Monoclinic SnMoTe4 from first principles

SnMoTe4 was derived from SnMoS4 (P2/m; itself made from SnS2 by substitution) by replacing S by Te.

Method
VASP relaxed the cell in rev-vdW-DF2, with PBE PAW potentials (Mo_sv, Sn_d, Te), a 450 eV cutoff, Gaussian smearing of 0.1 eV. That geometry also served for r2SCAN+rVV10 (VASP).

Computing times, on virtual CPUs of a shared server
Method | k-points | One run
rev-vdW-DF2 (VASP) | 6×9×5 | 1.9 min on 2 CPUs
r2SCAN+rVV10 (VASP) | 6×9×5 | 4.3 min on 2 CPUs
One run is the wall time to compute the 6-atom cell from scratch, at fixed geometry with those k-points, plus any analysis of its bands, orbitals and charges, which differs between methods.

A machine-learned potential finds that this structure, once disturbed, distorts and gains at least 22 meV per atom. The density of states is a broadened average over interpolated bands, and can be 20% or more from the value at the Fermi level itself.

Structure
Monoclinic, P2/m (No. 10), with a = 6.143 Å, b = 3.699 Å, c = 7.621 Å, β = 95.6°
Te 2n (0.737, 1/2, 0.145), 2m (0.280, 0, 0.296)
Mo 1a (0, 0, 0)
Sn 1f (0, 1/2, 1/2)

Properties
Property | rev-vdW-DF2 | r2SCAN+rVV10
Formation energy (eV/atom) | −0.081 | n/a
Volume per atom (Å³) | 28.72 | n/a
Density of states at E_F (states/eV per atom) | 0.66 | 0.59

It has no band gap in rev-vdW-DF2, and the states at the Fermi level are mainly Mo d and Te p.

Stability
At 0 K, local-orbital LDA in the program CP2K finds no imaginary vibration at the zone centre.